Relaxed structures: Sb

Hydrostatic pressure was applied to Sb. The atoms and the lattice relaxed at each pressure.

Sb (R-3m), relaxed in PBE+SOC (SIESTA):
{"group": "R-3m", "cell": {"a": 4.391, "c": 11.554}, "sites": [["Sb", "6c", 0, 0, 0.2667]]}

Sb (R-3m), at 0.5 GPa, relaxed in PBE (VASP):
{"group": "R-3m", "cell": {"a": 4.368, "c": 11.375}, "sites": [["Sb", "6c", 0, 0, 0.2661]]}

Sb (R-3m), at 0.5 GPa, relaxed in PBE+SOC (SIESTA):
{"group": "R-3m", "cell": {"a": 4.379, "c": 11.439}, "sites": [["Sb", "6c", 0, 0, 0.2659]]}

Sb (R-3m), at 1 GPa, relaxed in PBE (VASP):
{"group": "R-3m", "cell": {"a": 4.357, "c": 11.273}, "sites": [["Sb", "6c", 0, 0, 0.2653]]}

Sb (R-3m), at 1 GPa, relaxed in PBE+SOC (SIESTA):
{"group": "R-3m", "cell": {"a": 4.369, "c": 11.341}, "sites": [["Sb", "6c", 0, 0, 0.2652]]}

Sb (R-3m), at 1.5 GPa, relaxed in PBE+SOC (SIESTA):
{"group": "R-3m", "cell": {"a": 4.358, "c": 11.256}, "sites": [["Sb", "6c", 0, 0, 0.2646]]}

Sb (R-3m), at 2 GPa, relaxed in PBE+SOC (SIESTA):
{"group": "R-3m", "cell": {"a": 4.348, "c": 11.174}, "sites": [["Sb", "6c", 0, 0, 0.2639]]}
